Relaxed structures: In3Al2PAs4

In In3Al2PAs4, one As atom in 12 (site 1 of 4) was replaced by Se or Sn. All runs used one cell of 30 atoms, in which the atoms and the lattice relaxed.

In3Al2PAs4 (Cm), relaxed in r2SCAN (VASP):
{"group": "Cm", "cell": {"a": 7.208, "b": 4.162, "c": 17.239, "beta": 98.02}, "sites": [["Al", "2a", 0.0491, 0, 0.147], ["Al", "2a", 0.1527, 0.5, 0.9586], ["As", "2a", 0.0008, 0, 0.0027], ["As", "2a", 0.1052, 0.5, 0.8155], ["As", "2a", 0.2016, 0, 0.6045], ["As", "2a", 0.2979, 0.5, 0.3937], ["In", "2a", 0.2528, 0, 0.7584], ["In", "2a", 0.3492, 0.5, 0.5475], ["In", "2a", 0.4454, 0, 0.3363], ["P", "2a", 0.3954, 0, 0.1859]]}

In3Al2PAs4 (Cm), relaxed in PBE (VASP):
{"group": "Cm", "cell": {"a": 7.285, "b": 4.207, "c": 17.416, "beta": 98.03}, "sites": [["Al", "2a", 0.3471, 0, 0.041], ["Al", "2a", 0.4509, 0.5, 0.8529], ["As", "2a", 0.2023, 0, 0.6068], ["As", "2a", 0.2983, 0.5, 0.3954], ["As", "2a", 0.3947, 0, 0.1841], ["As", "2a", 0.4992, 0.5, 0.997], ["In", "2a", 0.0548, 0.5, 0.6643], ["In", "2a", 0.1508, 0, 0.4526], ["In", "2a", 0.2471, 0.5, 0.2413], ["P", "2a", 0.1047, 0.5, 0.8146]]}

Se substituting for As (site 1 of 4) in In3Al2PAs4 (Cm), 1 in 12, relaxed in r2SCAN (VASP):
30
Lattice="-6.2905 -3.6318 -0.0059 6.2805 -3.6145 0.0029 2.1088 1.2175 16.9834" pbc="T T T"
Se -6.284 -3.628 0.033
As -2.097 -3.626 0.057
As 2.092 -3.618 0.06
Al -2.096 -3.626 2.522
Al 2.092 -3.617 2.525
Al 0 0 2.581
P -0.003 -4.831 3.125
P -2.087 -1.205 3.124
P 2.095 -1.201 3.128
In -0.005 -4.838 5.7
In -2.091 -1.207 5.701
In 2.088 -1.2 5.703
As -4.188 -2.418 6.661
As 0 -2.418 6.662
As 4.186 -2.405 6.665
In -4.186 -2.417 9.295
In 0.001 -2.414 9.292
In 4.191 -2.407 9.295
As -2.092 -3.624 10.258
As 2.096 -3.614 10.261
As 0.006 0.004 10.256
In -2.08 -3.627 12.884
In 2.099 -3.603 12.887
In -0.001 -0.001 12.882
As 0.017 -4.832 13.853
As -2.097 -1.211 13.852
As 2.104 -1.184 13.856
Al -0.081 -4.777 16.277
Al 2.103 -1.296 16.28
Al -2.001 -1.155 16.276

Se substituting for As (site 1 of 4) in In3Al2PAs4 (Cm), 1 in 12, relaxed in PBE (VASP):
30
Lattice="-6.3587 -3.6712 -0.0008 6.3552 -3.6651 0.0004 2.1213 1.2248 17.1798" pbc="T T T"
Se 0 0 0.042
As -2.118 -3.67 0.068
As 2.117 -3.664 0.068
Al -2.118 -3.667 2.561
Al 2.12 -3.666 2.562
Al 0.003 0.002 2.61
P 0 -4.892 3.165
P -2.112 -1.219 3.162
P 2.118 -1.219 3.165
In -0.004 -4.9 5.768
In -2.116 -1.221 5.769
In 2.11 -1.218 5.769
As -0.001 -2.451 6.737
As -4.237 -2.446 6.736
As 4.232 -2.441 6.738
In -4.237 -2.446 9.403
In -0.002 -2.447 9.4
In 4.235 -2.443 9.401
As -2.119 -3.67 10.379
As 2.118 -3.666 10.379
As 0 0 10.372
In -2.108 -3.674 13.038
In 2.12 -3.654 13.039
In -0.011 -0.006 13.032
As 0.011 -4.898 14.014
As -2.127 -1.228 14.017
As 2.119 -1.207 14.014
Al -0.087 -4.845 16.464
Al 2.116 -1.318 16.464
Al -2.03 -1.172 16.468

Sn substituting for As (site 1 of 4) in In3Al2PAs4 (Cm), 1 in 12, spin-polarized, relaxed in r2SCAN (VASP):
30
Lattice="-6.2869 -3.6298 -0.0095 6.2877 -3.6311 0.0047 2.115 1.2211 17.1458" pbc="T T T"
As -2.094 -3.631 0.044
As 2.096 -3.629 0.049
Al -2.087 -3.627 2.524
Al 2.103 -3.626 2.529
Al 0.014 0.008 2.631
P 0.007 -4.818 3.222
P -2.101 -1.213 3.216
P 2.119 -1.216 3.226
In 0.006 -4.814 5.785
In -2.096 -1.21 5.781
In 2.122 -1.219 5.79
As -4.196 -2.422 6.734
As 0.008 -2.4 6.762
As 4.214 -2.424 6.766
In -4.184 -2.416 9.356
In 0.009 -2.412 9.392
In 4.204 -2.417 9.397
As -2.096 -3.621 10.337
As 2.104 -3.636 10.342
As 0.016 0.009 10.353
In -2.1 -3.614 12.971
In 2.108 -3.643 12.976
In 0.025 0.014 12.987
As -0.012 -4.819 13.94
As 2.108 -1.232 13.945
As -2.068 -1.194 13.953
Al -0.086 -4.767 16.407
Al 2.116 -1.322 16.412
Al -1.967 -1.136 16.421
Sn 2.11 1.218 17.132

Sn substituting for As (site 1 of 4) in In3Al2PAs4 (Cm), 1 in 12, spin-polarized, relaxed in PBE (VASP):
30
Lattice="-6.3534 -3.6681 -0.0064 6.3548 -3.6706 0.0032 2.1308 1.2302 17.322" pbc="T T T"
As -2.117 -3.67 0.051
As 2.118 -3.669 0.054
Al -2.113 -3.667 2.556
Al 2.123 -3.667 2.559
Al 0.009 0.005 2.651
P 0.004 -4.872 3.243
P -2.127 -1.228 3.239
P 2.138 -1.231 3.246
In 0.002 -4.867 5.83
In -2.122 -1.225 5.826
In 2.141 -1.235 5.833
As -4.244 -2.45 6.796
As 4.256 -2.452 6.826
As 0.006 -2.427 6.823
In -4.231 -2.443 9.449
In 0.006 -2.44 9.486
In 4.245 -2.445 9.489
As -2.122 -3.661 10.449
As 2.123 -3.678 10.452
As 0.015 0.008 10.462
In -2.123 -3.655 13.116
In 2.128 -3.682 13.119
In 0.023 0.013 13.127
As -0.014 -4.874 14.102
As -2.092 -1.208 14.109
As 2.127 -1.245 14.105
Al -0.092 -4.823 16.594
Al 2.132 -1.339 16.597
Al -1.996 -1.152 16.601
Sn 2.128 1.229 17.307
